Relaxed structures: LiZrPdAl

In LiZrPdAl, one Zr atom in 8 was replaced by Y, Hf or Ta. All runs used one cell of 32 atoms, in which the atoms and the lattice relaxed.

LiZrPdAl (F-43m), relaxed in r2SCAN+SOC (our DFT code):
{"group": "F-43m", "cell": {"a": 6.339}, "sites": [["Al", "4c", 0.25, 0.25, 0.25], ["Li", "4a", 0, 0, 0], ["Pd", "4b", 0, 0, 0.5], ["Zr", "4d", 0.25, 0.25, 0.75]]}

LiZrPdAl (F-43m), relaxed in r2SCANh (VASP):
{"group": "F-43m", "cell": {"a": 6.328}, "sites": [["Al", "4c", 0.25, 0.25, 0.25], ["Li", "4a", 0, 0, 0], ["Pd", "4b", 0, 0, 0.5], ["Zr", "4d", 0.25, 0.25, 0.75]]}

Y substituting for Zr in LiZrPdAl (F-43m), 1 in 8, relaxed in r2SCAN (our DFT code):
{"group": "F-43m", "cell": {"a": 12.747}, "sites": [["Al", "4a", 0, 0, 0], ["Al", "4b", 0, 0, 0.5], ["Al", "24g", 0.0026, 0.25, 0.25], ["Li", "16e", 0.1237, 0.1237, 0.6237], ["Li", "16e", 0.1243, 0.1243, 0.1243], ["Pd", "16e", 0.1213, 0.1213, 0.8787], ["Pd", "16e", 0.125, 0.125, 0.375], ["Y", "4d", 0.25, 0.25, 0.75], ["Zr", "4c", 0.25, 0.25, 0.25], ["Zr", "24f", 0, 0, 0.25]]}

Y substituting for Zr in LiZrPdAl (F-43m), 1 in 8, relaxed in PBEsol (our DFT code):
{"group": "F-43m", "cell": {"a": 12.664}, "sites": [["Al", "4a", 0, 0, 0], ["Al", "4b", 0, 0, 0.5], ["Al", "24g", 0.0025, 0.25, 0.25], ["Li", "16e", 0.1238, 0.1238, 0.6238], ["Li", "16e", 0.1244, 0.1244, 0.1244], ["Pd", "16e", 0.1215, 0.1215, 0.8785], ["Pd", "16e", 0.125, 0.125, 0.375], ["Y", "4d", 0.25, 0.25, 0.75], ["Zr", "4c", 0.25, 0.25, 0.25], ["Zr", "24f", 0, 0, 0.2501]]}

Y substituting for Zr in LiZrPdAl (F-43m), 1 in 8, relaxed in r2SCAN+SOC (our DFT code):
{"group": "F-43m", "cell": {"a": 12.746}, "sites": [["Al", "4a", 0, 0, 0], ["Al", "4b", 0, 0, 0.5], ["Al", "24g", 0.0026, 0.25, 0.25], ["Li", "16e", 0.1237, 0.1237, 0.6237], ["Li", "16e", 0.1244, 0.1244, 0.1244], ["Pd", "16e", 0.1213, 0.1213, 0.8787], ["Pd", "16e", 0.125, 0.125, 0.375], ["Y", "4d", 0.25, 0.25, 0.75], ["Zr", "4c", 0.25, 0.25, 0.25], ["Zr", "24f", 0, 0, 0.25]]}

Hf substituting for Zr in LiZrPdAl (F-43m), 1 in 8, relaxed in r2SCAN (our DFT code):
{"group": "F-43m", "cell": {"a": 12.667}, "sites": [["Al", "4a", 0, 0, 0], ["Al", "4b", 0, 0, 0.5], ["Al", "24g", 0.0005, 0.25, 0.75], ["Hf", "4d", 0.25, 0.25, 0.75], ["Li", "16e", 0.1251, 0.1251, 0.1251], ["Li", "16e", 0.1252, 0.1252, 0.6252], ["Pd", "16e", 0.125, 0.125, 0.375], ["Pd", "16e", 0.1258, 0.1258, 0.8742], ["Zr", "4c", 0.25, 0.25, 0.25], ["Zr", "24f", 0, 0, 0.25]]}

Hf substituting for Zr in LiZrPdAl (F-43m), 1 in 8, relaxed in PBEsol (our DFT code):
{"group": "F-43m", "cell": {"a": 12.59}, "sites": [["Al", "4a", 0, 0, 0], ["Al", "4b", 0, 0, 0.5], ["Al", "24g", 0.0004, 0.25, 0.75], ["Hf", "4d", 0.25, 0.25, 0.75], ["Li", "16e", 0.1251, 0.1251, 0.1251], ["Li", "16e", 0.1251, 0.1251, 0.6251], ["Pd", "16e", 0.125, 0.125, 0.375], ["Pd", "16e", 0.1257, 0.1257, 0.8743], ["Zr", "4c", 0.25, 0.25, 0.25], ["Zr", "24f", 0, 0, 0.25]]}

Hf substituting for Zr in LiZrPdAl (F-43m), 1 in 8, relaxed in r2SCAN+SOC (our DFT code):
{"group": "F-43m", "cell": {"a": 12.666}, "sites": [["Al", "4a", 0, 0, 0], ["Al", "4b", 0, 0, 0.5], ["Al", "24g", 0.0005, 0.25, 0.75], ["Hf", "4d", 0.25, 0.25, 0.75], ["Li", "16e", 0.1251, 0.1251, 0.1251], ["Li", "16e", 0.1252, 0.1252, 0.6252], ["Pd", "16e", 0.125, 0.125, 0.375], ["Pd", "16e", 0.1258, 0.1258, 0.8742], ["Zr", "4c", 0.25, 0.25, 0.25], ["Zr", "24f", 0, 0, 0.25]]}

Hf substituting for Zr in LiZrPdAl (F-43m), 1 in 8, relaxed in r2SCANh (VASP):
{"group": "F-43m", "cell": {"a": 12.642}, "sites": [["Al", "4a", 0, 0, 0], ["Al", "4b", 0, 0, 0.5], ["Al", "24g", 0.0006, 0.25, 0.75], ["Hf", "4d", 0.25, 0.25, 0.75], ["Li", "16e", 0.1254, 0.1254, 0.1254], ["Li", "16e", 0.1254, 0.1254, 0.6254], ["Pd", "16e", 0.1251, 0.1251, 0.3749], ["Pd", "16e", 0.1259, 0.1259, 0.8741], ["Zr", "4c", 0.25, 0.25, 0.25], ["Zr", "24f", 0, 0, 0.25]]}

Ta substituting for Zr in LiZrPdAl (F-43m), 1 in 8, relaxed in r2SCAN (our DFT code):
{"group": "F-43m", "cell": {"a": 12.647}, "sites": [["Al", "4a", 0, 0, 0], ["Al", "4b", 0, 0, 0.5], ["Al", "24g", 0.0014, 0.25, 0.75], ["Li", "16e", 0.1258, 0.1258, 0.1258], ["Li", "16e", 0.1262, 0.1262, 0.6262], ["Pd", "16e", 0.1252, 0.1252, 0.3748], ["Pd", "16e", 0.1286, 0.1286, 0.8714], ["Ta", "4d", 0.25, 0.25, 0.75], ["Zr", "4c", 0.25, 0.25, 0.25], ["Zr", "24f", 0, 0, 0.25]]}

Ta substituting for Zr in LiZrPdAl (F-43m), 1 in 8, relaxed in PBEsol (our DFT code):
{"group": "F-43m", "cell": {"a": 12.571}, "sites": [["Al", "4a", 0, 0, 0], ["Al", "4b", 0, 0, 0.5], ["Al", "24g", 0.0012, 0.25, 0.75], ["Li", "16e", 0.1258, 0.1258, 0.1258], ["Li", "16e", 0.1261, 0.1261, 0.6261], ["Pd", "16e", 0.1252, 0.1252, 0.3748], ["Pd", "16e", 0.1284, 0.1284, 0.8716], ["Ta", "4d", 0.25, 0.25, 0.75], ["Zr", "4c", 0.25, 0.25, 0.25], ["Zr", "24f", 0, 0, 0.2499]]}

Ta substituting for Zr in LiZrPdAl (F-43m), 1 in 8, relaxed in r2SCAN+SOC (our DFT code):
{"group": "F-43m", "cell": {"a": 12.646}, "sites": [["Al", "4a", 0, 0, 0], ["Al", "4b", 0, 0, 0.5], ["Al", "24g", 0.0014, 0.25, 0.75], ["Li", "16e", 0.1258, 0.1258, 0.1258], ["Li", "16e", 0.1263, 0.1263, 0.6263], ["Pd", "16e", 0.1252, 0.1252, 0.3748], ["Pd", "16e", 0.1286, 0.1286, 0.8714], ["Ta", "4d", 0.25, 0.25, 0.75], ["Zr", "4c", 0.25, 0.25, 0.25], ["Zr", "24f", 0, 0, 0.25]]}
